Relaxed structures: CaTiO3

In CaTiO3, every Ca atom was replaced by Cd, Ba or Pb. Each began in the structure of CaTiO3, and the atoms and the lattice relaxed within its symmetry.

CdTiO3 (Pnma), relaxed in PBEsol (our DFT code):
{"group": "Pnma", "cell": {"a": 5.409, "b": 7.605, "c": 5.287}, "sites": [["Cd", "4c", 0.041, 0.25, 0.4907], ["O", "4c", 0.0295, 0.75, 0.0922], ["O", "8d", 0.2024, 0.5482, 0.6995], ["Ti", "4a", 0, 0, 0]]}

PbTiO3 (Imma), unstable to distortion according to a learned potential, relaxed in PBEsol (our DFT code):
{"group": "Imma", "cell": {"a": 5.54, "b": 7.824, "c": 5.553}, "sites": [["O", "4e", 0, 0.25, 0.9725], ["O", "8g", 0.25, 0.0142, 0.25], ["Pb", "4e", 0, 0.25, 0.4987], ["Ti", "4a", 0, 0, 0]]}

PbTiO3 (Imma), unstable to distortion according to a learned potential, relaxed in BEEF-vdW (VASP):
{"group": "Imma", "cell": {"a": 5.633, "b": 7.961, "c": 5.638}, "sites": [["O", "4e", 0, 0.25, 0.9814], ["O", "8g", 0.25, 0.0095, 0.25], ["Pb", "4e", 0, 0.25, 0.4996], ["Ti", "4a", 0, 0, 0]]}

PbTiO3 (Imma), unstable to distortion according to a learned potential, relaxed in HSE06 (our DFT code):
{"group": "Imma", "cell": {"a": 5.548, "b": 7.842, "c": 5.549}, "sites": [["O", "4e", 0, 0.25, 0.9908], ["O", "8g", 0.25, 0.0046, 0.25], ["Pb", "4e", 0, 0.25, 0.5001], ["Ti", "4a", 0, 0, 0]]}

PbTiO3 (Pnma), held on the lattice of CaTiO3, relaxed in PBEsol (our DFT code):
{"group": "Pnma", "cell": {"a": 5.437, "b": 7.592, "c": 5.336}, "sites": [["O", "4c", 0.0002, 0.75, 0.0291], ["O", "8d", 0.2475, 0.5152, 0.7474], ["Pb", "4c", 0.001, 0.25, 0.4981], ["Ti", "4a", 0, 0, 0]]}

PbTiO3 (Pnma), held on the lattice of CaTiO3, relaxed in r2SCAN (our DFT code):
{"group": "Pnma", "cell": {"a": 5.451, "b": 7.624, "c": 5.362}, "sites": [["O", "4c", 0, 0.75, 0.0256], ["O", "8d", 0.2498, 0.5133, 0.7498], ["Pb", "4c", 0.0001, 0.25, 0.4986], ["Ti", "4a", 0, 0, 0]]}

PbTiO3 (Pnma), held on the lattice of CaTiO3, relaxed in HSE06 (our DFT code):
{"group": "Pnma", "cell": {"a": 5.435, "b": 7.61, "c": 5.354}, "sites": [["O", "4c", 0.0001, 0.25, 0.9836], ["O", "8d", 0.2494, 0.0083, 0.2506], ["Pb", "4c", 0.0003, 0.75, 0.5005], ["Ti", "4a", 0, 0, 0]]}
